Relaxed structures: LuScZnIn

Biaxial strain was applied to LuScZnIn in the (110) plane. Positive strain is tensile. Indices refer to the conventional cell of the ordered crystal (I4/mmm). On the tetragonal axes of the simpler crystal in which Lu and Sc aren't told apart, (110) is of the type {100}. The atoms and the rest of the lattice relaxed, so that the only stress is the imposed one.

LuScZnIn (I4/mmm), relaxed in SG4 (VASP):
{"group": "I4/mmm", "cell": {"a": 4.881, "c": 14.132}, "sites": [["In", "4c", 0, 0.5, 0], ["Lu", "4e", 0, 0, 0.1372], ["Sc", "4e", 0, 0, 0.3671], ["Zn", "4d", 0, 0.5, 0.25]]}

LuScZnIn (I4/mmm), relaxed in r2SCAN+SOC (our DFT code):
{"group": "I4/mmm", "cell": {"a": 4.918, "c": 14.165}, "sites": [["In", "4c", 0, 0.5, 0], ["Lu", "4e", 0, 0, 0.1374], ["Sc", "4e", 0, 0, 0.3672], ["Zn", "4d", 0, 0.5, 0.25]]}

LuScZnIn (I4/mmm), relaxed in HISS+SOC (our DFT code):
{"group": "I4/mmm", "cell": {"a": 4.946, "c": 14.192}, "sites": [["In", "4c", 0, 0.5, 0], ["Lu", "4e", 0, 0, 0.1368], ["Sc", "4e", 0, 0, 0.3688], ["Zn", "4d", 0, 0.5, 0.25]]}

LuScZnIn (I4/mmm), -3% biaxial strain in the (110) plane, relaxed in r2SCAN (our DFT code):
{"group": "Fmmm", "cell": {"a": 6.75, "b": 7.248, "c": 13.758}, "sites": [["In", "8e", 0.25, 0.25, 0], ["Lu", "8i", 0, 0, 0.363], ["Sc", "8i", 0, 0, 0.1319], ["Zn", "8f", 0.25, 0.25, 0.25]]}

LuScZnIn (I4/mmm), -3% biaxial strain in the (110) plane, relaxed in PBEsol (our DFT code):
{"group": "Fmmm", "cell": {"a": 6.673, "b": 7.171, "c": 13.681}, "sites": [["In", "8e", 0.25, 0.25, 0], ["Lu", "8i", 0, 0, 0.137], ["Sc", "8i", 0, 0, 0.3677], ["Zn", "8f", 0.25, 0.25, 0.25]]}

LuScZnIn (I4/mmm), -3% biaxial strain in the (110) plane, relaxed in SG4 (VASP):
{"group": "Fmmm", "cell": {"a": 6.695, "b": 7.194, "c": 13.708}, "sites": [["In", "8e", 0.25, 0.25, 0], ["Lu", "8i", 0, 0, 0.3632], ["Sc", "8i", 0, 0, 0.132], ["Zn", "8f", 0.25, 0.25, 0.25]]}

LuScZnIn (I4/mmm), -3% biaxial strain in the (110) plane, relaxed in r2SCAN+SOC (our DFT code):
{"group": "Fmmm", "cell": {"a": 6.746, "b": 7.244, "c": 13.74}, "sites": [["In", "8e", 0.25, 0.25, 0], ["Lu", "8i", 0, 0, 0.1369], ["Sc", "8i", 0, 0, 0.3681], ["Zn", "8f", 0.25, 0.25, 0.25]]}

LuScZnIn (I4/mmm), -3% biaxial strain in the (110) plane, relaxed in HSE06 (our DFT code):
{"group": "Fmmm", "cell": {"a": 6.807, "b": 7.309, "c": 13.793}, "sites": [["In", "8e", 0.25, 0.25, 0], ["Lu", "8i", 0, 0, 0.1364], ["Sc", "8i", 0, 0, 0.3694], ["Zn", "8f", 0.25, 0.25, 0.25]]}

LuScZnIn (I4/mmm), -3% biaxial strain in the (110) plane, relaxed in HISS+SOC (our DFT code):
{"group": "Fmmm", "cell": {"a": 6.785, "b": 7.289, "c": 13.768}, "sites": [["In", "8e", 0.25, 0.25, 0], ["Lu", "8i", 0, 0, 0.3636], ["Sc", "8i", 0, 0, 0.1303], ["Zn", "8f", 0.25, 0.25, 0.25]]}

LuScZnIn (I4/mmm), -1.5% biaxial strain in the (110) plane, relaxed in r2SCAN (our DFT code):
{"group": "Fmmm", "cell": {"a": 6.854, "b": 7.089, "c": 13.97}, "sites": [["In", "8e", 0.25, 0.25, 0], ["Lu", "8i", 0, 0, 0.3628], ["Sc", "8i", 0, 0, 0.1324], ["Zn", "8f", 0.25, 0.25, 0.25]]}

LuScZnIn (I4/mmm), -1.5% biaxial strain in the (110) plane, relaxed in PBEsol (our DFT code):
{"group": "Fmmm", "cell": {"a": 6.777, "b": 7.015, "c": 13.892}, "sites": [["In", "8e", 0.25, 0.25, 0], ["Lu", "8i", 0, 0, 0.3628], ["Sc", "8i", 0, 0, 0.1328], ["Zn", "8f", 0.25, 0.25, 0.25]]}

LuScZnIn (I4/mmm), -1.5% biaxial strain in the (110) plane, relaxed in SG4 (VASP):
{"group": "Fmmm", "cell": {"a": 6.799, "b": 7.037, "c": 13.92}, "sites": [["In", "8e", 0.25, 0.25, 0], ["Lu", "8i", 0, 0, 0.137], ["Sc", "8i", 0, 0, 0.3675], ["Zn", "8f", 0.25, 0.25, 0.25]]}

LuScZnIn (I4/mmm), -1.5% biaxial strain in the (110) plane, relaxed in r2SCAN+SOC (our DFT code):
{"group": "Fmmm", "cell": {"a": 6.851, "b": 7.086, "c": 13.952}, "sites": [["In", "8e", 0.25, 0.25, 0], ["Lu", "8i", 0, 0, 0.1371], ["Sc", "8i", 0, 0, 0.3676], ["Zn", "8f", 0.25, 0.25, 0.25]]}

LuScZnIn (I4/mmm), -1.5% biaxial strain in the (110) plane, relaxed in HSE06 (our DFT code):
{"group": "Fmmm", "cell": {"a": 6.912, "b": 7.16, "c": 14.006}, "sites": [["In", "8e", 0.25, 0.25, 0], ["Lu", "8i", 0, 0, 0.3635], ["Sc", "8i", 0, 0, 0.1311], ["Zn", "8f", 0.25, 0.25, 0.25]]}

LuScZnIn (I4/mmm), -1.5% biaxial strain in the (110) plane, relaxed in HISS+SOC (our DFT code):
{"group": "Fmmm", "cell": {"a": 6.89, "b": 7.146, "c": 13.981}, "sites": [["In", "8e", 0.25, 0.25, 0], ["Lu", "8i", 0, 0, 0.1365], ["Sc", "8i", 0, 0, 0.3692], ["Zn", "8f", 0.25, 0.25, 0.25]]}

LuScZnIn (I4/mmm), +1.5% biaxial strain in the (110) plane, relaxed in r2SCAN (our DFT code):
{"group": "Fmmm", "cell": {"a": 6.837, "b": 7.063, "c": 14.396}, "sites": [["In", "8e", 0.25, 0.25, 0], ["Lu", "8i", 0, 0, 0.1377], ["Sc", "8i", 0, 0, 0.3669], ["Zn", "8f", 0.25, 0.25, 0.25]]}

LuScZnIn (I4/mmm), +1.5% biaxial strain in the (110) plane, relaxed in PBEsol (our DFT code):
{"group": "Fmmm", "cell": {"a": 6.758, "b": 6.983, "c": 14.315}, "sites": [["In", "8e", 0.25, 0.25, 0], ["Lu", "8i", 0, 0, 0.3624], ["Sc", "8i", 0, 0, 0.1335], ["Zn", "8f", 0.25, 0.25, 0.25]]}

LuScZnIn (I4/mmm), +1.5% biaxial strain in the (110) plane, relaxed in SG4 (VASP):
{"group": "Fmmm", "cell": {"a": 6.78, "b": 7.006, "c": 14.344}, "sites": [["In", "8e", 0.25, 0.25, 0], ["Lu", "8i", 0, 0, 0.1374], ["Sc", "8i", 0, 0, 0.3668], ["Zn", "8f", 0.25, 0.25, 0.25]]}

LuScZnIn (I4/mmm), +1.5% biaxial strain in the (110) plane, relaxed in r2SCAN+SOC (our DFT code):
{"group": "Fmmm", "cell": {"a": 6.836, "b": 7.059, "c": 14.377}, "sites": [["In", "8e", 0.25, 0.25, 0], ["Lu", "8i", 0, 0, 0.1376], ["Sc", "8i", 0, 0, 0.3669], ["Zn", "8f", 0.25, 0.25, 0.25]]}

LuScZnIn (I4/mmm), +1.5% biaxial strain in the (110) plane, relaxed in HSE06 (our DFT code):
{"group": "Fmmm", "cell": {"a": 6.894, "b": 7.123, "c": 14.433}, "sites": [["In", "8e", 0.25, 0.25, 0], ["Lu", "8i", 0, 0, 0.3631], ["Sc", "8i", 0, 0, 0.1318], ["Zn", "8f", 0.25, 0.25, 0.25]]}

LuScZnIn (I4/mmm), +1.5% biaxial strain in the (110) plane, relaxed in HISS+SOC (our DFT code):
{"group": "Fmmm", "cell": {"a": 6.871, "b": 7.1, "c": 14.406}, "sites": [["In", "8e", 0.25, 0.25, 0], ["Lu", "8i", 0, 0, 0.1369], ["Sc", "8i", 0, 0, 0.3687], ["Zn", "8f", 0.25, 0.25, 0.25]]}

LuScZnIn (I4/mmm), +3% biaxial strain in the (110) plane, relaxed in r2SCAN (our DFT code):
{"group": "Fmmm", "cell": {"a": 6.734, "b": 7.168, "c": 14.609}, "sites": [["In", "8e", 0.25, 0.25, 0], ["Lu", "8i", 0, 0, 0.1379], ["Sc", "8i", 0, 0, 0.3666], ["Zn", "8f", 0.25, 0.25, 0.25]]}

LuScZnIn (I4/mmm), +3% biaxial strain in the (110) plane, relaxed in PBEsol (our DFT code):
{"group": "Fmmm", "cell": {"a": 6.648, "b": 7.086, "c": 14.527}, "sites": [["In", "8e", 0.25, 0.25, 0], ["Lu", "8i", 0, 0, 0.1378], ["Sc", "8i", 0, 0, 0.3662], ["Zn", "8f", 0.25, 0.25, 0.25]]}

LuScZnIn (I4/mmm), +3% biaxial strain in the (110) plane, relaxed in SG4 (VASP):
{"group": "Fmmm", "cell": {"a": 6.672, "b": 7.109, "c": 14.556}, "sites": [["In", "8e", 0.25, 0.25, 0], ["Lu", "8i", 0, 0, 0.1376], ["Sc", "8i", 0, 0, 0.3665], ["Zn", "8f", 0.25, 0.25, 0.25]]}

LuScZnIn (I4/mmm), +3% biaxial strain in the (110) plane, relaxed in r2SCAN+SOC (our DFT code):
{"group": "Fmmm", "cell": {"a": 6.729, "b": 7.164, "c": 14.59}, "sites": [["In", "8e", 0.25, 0.25, 0], ["Lu", "8i", 0, 0, 0.1378], ["Sc", "8i", 0, 0, 0.3666], ["Zn", "8f", 0.25, 0.25, 0.25]]}

LuScZnIn (I4/mmm), +3% biaxial strain in the (110) plane, relaxed in HSE06 (our DFT code):
{"group": "Fmmm", "cell": {"a": 6.785, "b": 7.228, "c": 14.646}, "sites": [["In", "8e", 0.25, 0.25, 0], ["Lu", "8i", 0, 0, 0.363], ["Sc", "8i", 0, 0, 0.1318], ["Zn", "8f", 0.25, 0.25, 0.25]]}

LuScZnIn (I4/mmm), +3% biaxial strain in the (110) plane, relaxed in HISS+SOC (our DFT code):
{"group": "Fmmm", "cell": {"a": 6.762, "b": 7.205, "c": 14.619}, "sites": [["In", "8e", 0.25, 0.25, 0], ["Lu", "8i", 0, 0, 0.1371], ["Sc", "8i", 0, 0, 0.3686], ["Zn", "8f", 0.25, 0.25, 0.25]]}

LuScZnIn (I4/mmm), +3% biaxial strain in the (110) plane, other dimensions held, relaxed in r2SCAN (our DFT code):
{"group": "Fmmm", "cell": {"a": 6.959, "b": 7.168, "c": 14.609}, "sites": [["In", "8e", 0.25, 0.25, 0], ["Lu", "8i", 0, 0, 0.1376], ["Sc", "8i", 0, 0, 0.3669], ["Zn", "8f", 0.25, 0.25, 0.25]]}

LuScZnIn (I4/mmm), +3% biaxial strain in the (110) plane, other dimensions held, relaxed in PBEsol (our DFT code):
{"group": "Fmmm", "cell": {"a": 6.88, "b": 7.086, "c": 14.527}, "sites": [["In", "8e", 0.25, 0.25, 0], ["Lu", "8i", 0, 0, 0.3625], ["Sc", "8i", 0, 0, 0.1335], ["Zn", "8f", 0.25, 0.25, 0.25]]}

LuScZnIn (I4/mmm), +3% biaxial strain in the (110) plane, other dimensions held, relaxed in SG4 (VASP):
{"group": "Fmmm", "cell": {"a": 6.902, "b": 7.109, "c": 14.556}, "sites": [["In", "8e", 0.25, 0.25, 0], ["Lu", "8i", 0, 0, 0.1373], ["Sc", "8i", 0, 0, 0.3668], ["Zn", "8f", 0.25, 0.25, 0.25]]}

LuScZnIn (I4/mmm), +3% biaxial strain in the (110) plane, other dimensions held, relaxed in r2SCAN+SOC (our DFT code):
{"group": "Fmmm", "cell": {"a": 6.955, "b": 7.164, "c": 14.59}, "sites": [["In", "8e", 0.25, 0.25, 0], ["Lu", "8i", 0, 0, 0.3625], ["Sc", "8i", 0, 0, 0.1331], ["Zn", "8f", 0.25, 0.25, 0.25]]}

LuScZnIn (I4/mmm), +3% biaxial strain in the (110) plane, other dimensions held, relaxed in HSE06 (our DFT code):
{"group": "Fmmm", "cell": {"a": 7.018, "b": 7.228, "c": 14.646}, "sites": [["In", "8e", 0.25, 0.25, 0], ["Lu", "8i", 0, 0, 0.1368], ["Sc", "8i", 0, 0, 0.3684], ["Zn", "8f", 0.25, 0.25, 0.25]]}

LuScZnIn (I4/mmm), +3% biaxial strain in the (110) plane, other dimensions held, relaxed in HISS+SOC (our DFT code):
{"group": "Fmmm", "cell": {"a": 6.995, "b": 7.205, "c": 14.619}, "sites": [["In", "8e", 0.25, 0.25, 0], ["Lu", "8i", 0, 0, 0.3632], ["Sc", "8i", 0, 0, 0.131], ["Zn", "8f", 0.25, 0.25, 0.25]]}
